Relaxed structures: Pd2Te2SeS

In Pd2Te2SeS, one Se atom in 4 was replaced by P, Cl or I. All runs used one cell of 24 atoms, in which the atoms and the lattice relaxed.

Pd2Te2SeS (Pm), relaxed in r2SCAN+rVV10 (VASP):
{"group": "Pm", "cell": {"a": 4.944, "b": 3.868, "c": 6.694, "beta": 90.16}, "sites": [["Pd", "1a", 0.0177, 0, 0.6725], ["Pd", "1b", 0.0104, 0.5, 0.1608], ["S", "1b", 0.2497, 0.5, 0.8359], ["Se", "1a", 0.2727, 0, 0.3304], ["Te", "1a", 0.7135, 0, 0.0004], ["Te", "1b", 0.7359, 0.5, 0.5]]}

P substituting for Se in Pd2Te2SeS (Pm), 1 in 4, relaxed in PBE (VASP):
24
Lattice="-4.9525 0 -6.7989 4.8522 0 -6.7254 4.9024 -7.8007 0.0368" pbc="T T T"
P 1.175 0 -11.412
Se 1.278 -3.903 -11.338
Te 3.582 -5.879 -10.088
Te -1.32 -1.922 -10.125
Te 3.493 -1.936 -10.092
Pd 0.028 -3.915 -8.981
Pd 0.083 0 -8.994
Pd 4.93 -3.886 -8.944
S 1.164 -5.861 -7.895
S 6.059 -5.837 -7.853
S 1.157 -1.964 -7.89
Te -1.466 -3.905 -6.734
Te 3.436 -3.895 -6.698
Te 3.474 0 -6.686
Te -1.573 0 -6.61
Pd 0.057 -5.887 -5.665
Pd -0.004 -1.947 -5.669
Pd 4.898 -5.854 -5.632
Pd 4.96 -1.914 -5.628
Se 1.329 -3.898 -4.576
Se 1.303 0 -4.539
Te 3.543 -5.865 -3.329
Pd 0.067 0 -2.216
S 1.214 -1.939 -1.133

Cl substituting for Se in Pd2Te2SeS (Pm), 1 in 4, relaxed in PBE (VASP):
24
Lattice="-5.0167 0 -6.7493 5.035 0 -6.7626 5.0259 -7.7915 -0.0067" pbc="T T T"
Se 1.356 -3.869 -11.287
Cl 1.464 0 -11.282
Te 3.705 -5.848 -10.164
Te 3.782 -1.985 -10.109
Pd 0.108 -3.864 -8.954
Pd 5.134 -3.927 -8.961
Pd 0.096 0 -8.968
S 6.254 -5.864 -7.883
S 1.228 -1.927 -7.876
S 1.256 -5.801 -7.825
Te -1.458 -3.863 -6.752
Te 3.568 -3.928 -6.759
Te -1.381 0 -6.798
Te 3.598 0 -6.769
Pd 0.028 -5.812 -5.694
Pd 5.083 -5.844 -5.679
Pd 5.053 -1.979 -5.701
Pd 0.057 -1.948 -5.673
Se 1.347 -3.923 -4.531
Se 1.363 0 -4.515
Te 3.773 -5.806 -3.353
Te 3.696 -1.944 -3.409
Pd 0.122 0 -2.198
S 1.247 -1.99 -1.069

I substituting for Se in Pd2Te2SeS (Pm), 1 in 4, relaxed in PBE (VASP):
24
Lattice="-5.0264 0 -6.7493 5.1449 0 -6.8366 5.0856 -7.8544 -0.0437" pbc="T T T"
Se 1.453 -3.919 -11.354
I 1.606 0 -11.357
Te 3.82 -5.887 -10.271
Pd 5.263 -3.994 -9.038
Pd 0.177 -3.861 -8.995
Pd 0.143 0 -9.003
S 6.372 -5.929 -7.928
S 1.276 -5.823 -7.881
S 1.286 -1.925 -7.884
Te 3.679 0 -6.877
Te 3.655 -4.004 -6.843
Te -1.431 -3.851 -6.8
Te -1.306 0 -6.82
Pd 0.037 -5.825 -5.751
Pd 5.123 -2.029 -5.795
Pd 5.202 -5.897 -5.733
Pd 0.116 -1.957 -5.689
Se 1.393 -3.936 -4.561
Se 1.417 0 -4.515
Te 3.761 -1.967 -3.478
Te 3.909 -5.832 -3.406
Te -1.177 -2.022 -3.362
Pd 0.142 0 -2.204
S 1.217 -2.031 -1.088

I substituting for Se in Pd2Te2SeS (Pm), 1 in 4, relaxed in r2SCAN+rVV10 (VASP):
24
Lattice="-5.0129 0 -6.6816 5.1092 0 -6.7518 5.061 -7.7708 -0.0351" pbc="T T T"
Se 1.434 -3.878 -11.224
I 1.577 0 -11.227
Te 3.77 -5.822 -10.137
Te 3.913 -1.998 -10.071
Pd 5.221 -3.946 -8.932
Pd 0.16 -3.825 -8.897
Pd 0.128 0 -8.901
S 6.354 -5.861 -7.837
S 1.28 -5.768 -7.797
S 1.292 -1.91 -7.802
Te 3.625 -3.956 -6.762
Te 3.644 0 -6.791
Te -1.436 -3.815 -6.727
Te -1.316 0 -6.748
Pd 0.024 -5.763 -5.683
Pd 5.163 -5.834 -5.66
Pd 5.085 -2.008 -5.718
Pd 0.102 -1.937 -5.625
Se 1.386 -3.893 -4.507
Se 1.41 0 -4.471
Te 3.865 -5.773 -3.355
Te 3.722 -1.948 -3.42
Pd 0.133 0 -2.183
S 1.232 -2.003 -1.08
